Relaxed structures: HfZrTi2O8

Shear strain was applied to HfZrTi2O8 between [010] and [100]. The strain is the decrease of the right angle between them, in hundredths of a radian. Indices refer to the conventional cell of the ordered crystal (Cm). Only the atoms relaxed in the strained cells.

HfZrTi2O8 (Cm), +1.12% shear strain between [010] and [100], relaxed in r2SCAN (VASP):
12
Lattice="-1.8957 6.3281 0.0023 1.9666 6.3497 0.0024 -0.0109 -1.9516 -6.5085" pbc="T T T"
O 0.03 9.172 -6.491
Ti 0 -0.096 -4.638
O 0.049 6.626 -4.633
Zr 0.039 8.804 -4.618
O 0.007 1.952 -4.223
O 0.06 10.81 -4.087
O 0.014 0.11 -2.44
O 0.053 8.628 -2.23
O 0.014 3.891 -1.95
Hf 0.049 10.846 -1.902
Ti 0.021 1.879 -1.793
O 0.026 1.734 -0.018

HfZrTi2O8 (Cm), +1.12% shear strain between [010] and [100], relaxed in PBEsol (VASP):
12
Lattice="-1.8919 6.3118 0 1.9627 6.3334 0 -0.0109 -1.9442 -6.4826" pbc="T T T"
O 0.031 9.155 -6.465
Ti -0.006 -0.091 -4.617
O 0.05 6.611 -4.62
Zr 0.039 8.778 -4.596
O 0.007 1.948 -4.199
O 0.059 10.785 -4.08
O 0.015 0.112 -2.434
O 0.053 8.606 -2.228
O 0.015 3.878 -1.947
Hf 0.049 10.814 -1.902
Ti 0.021 1.876 -1.79
O 0.027 1.734 -0.019

HfZrTi2O8 (Cm), +2.25% shear strain between [010] and [100], relaxed in r2SCAN (VASP):
12
Lattice="-1.8599 6.3171 0.0023 2.0024 6.3606 0.0024 -0.0219 -1.9516 -6.5085" pbc="T T T"
O 0.06 9.174 -6.491
Ti 0 -0.096 -4.638
O 0.099 6.627 -4.633
Zr 0.078 8.805 -4.619
O 0.014 1.952 -4.224
O 0.12 10.81 -4.086
O 0.029 0.11 -2.441
O 0.106 8.628 -2.23
O 0.028 3.89 -1.949
Hf 0.097 10.846 -1.902
Ti 0.041 1.878 -1.792
O 0.052 1.733 -0.018

HfZrTi2O8 (Cm), +2.25% shear strain between [010] and [100], relaxed in PBEsol (VASP):
12
Lattice="-1.8562 6.3009 0 1.9985 6.3443 0 -0.0219 -1.9442 -6.4826" pbc="T T T"
O 0.063 9.157 -6.465
Ti -0.008 -0.091 -4.617
O 0.1 6.612 -4.621
Zr 0.079 8.78 -4.596
O 0.014 1.948 -4.2
O 0.118 10.784 -4.079
O 0.029 0.111 -2.435
O 0.106 8.606 -2.228
O 0.029 3.877 -1.946
Hf 0.098 10.814 -1.902
Ti 0.042 1.875 -1.789
O 0.053 1.733 -0.019

HfZrTi2O8 (Cm), +3.38% shear strain between [010] and [100], relaxed in r2SCAN (VASP):
12
Lattice="-1.8241 6.3062 0.0023 2.0382 6.3715 0.0024 -0.0329 -1.9516 -6.5085" pbc="T T T"
O 0.092 9.174 -6.492
Ti 0.011 -0.096 -4.637
O 0.146 6.628 -4.633
Zr 0.118 8.806 -4.619
O 0.021 1.952 -4.225
O 0.183 10.81 -4.086
O 0.039 0.109 -2.441
O 0.157 8.628 -2.23
O 0.041 3.89 -1.949
Hf 0.145 10.846 -1.902
Ti 0.059 1.878 -1.792
O 0.074 1.733 -0.017

HfZrTi2O8 (Cm), +3.38% shear strain between [010] and [100], relaxed in PBEsol (VASP):
12
Lattice="-1.8205 6.29 0 2.0342 6.3552 0 -0.0329 -1.9442 -6.4826" pbc="T T T"
O 0.093 9.159 -6.466
Ti -0.003 -0.091 -4.616
O 0.149 6.613 -4.622
Zr 0.118 8.781 -4.596
O 0.021 1.948 -4.201
O 0.179 10.784 -4.079
O 0.042 0.111 -2.435
O 0.158 8.606 -2.228
O 0.043 3.876 -1.945
Hf 0.146 10.814 -1.902
Ti 0.062 1.875 -1.789
O 0.077 1.732 -0.018
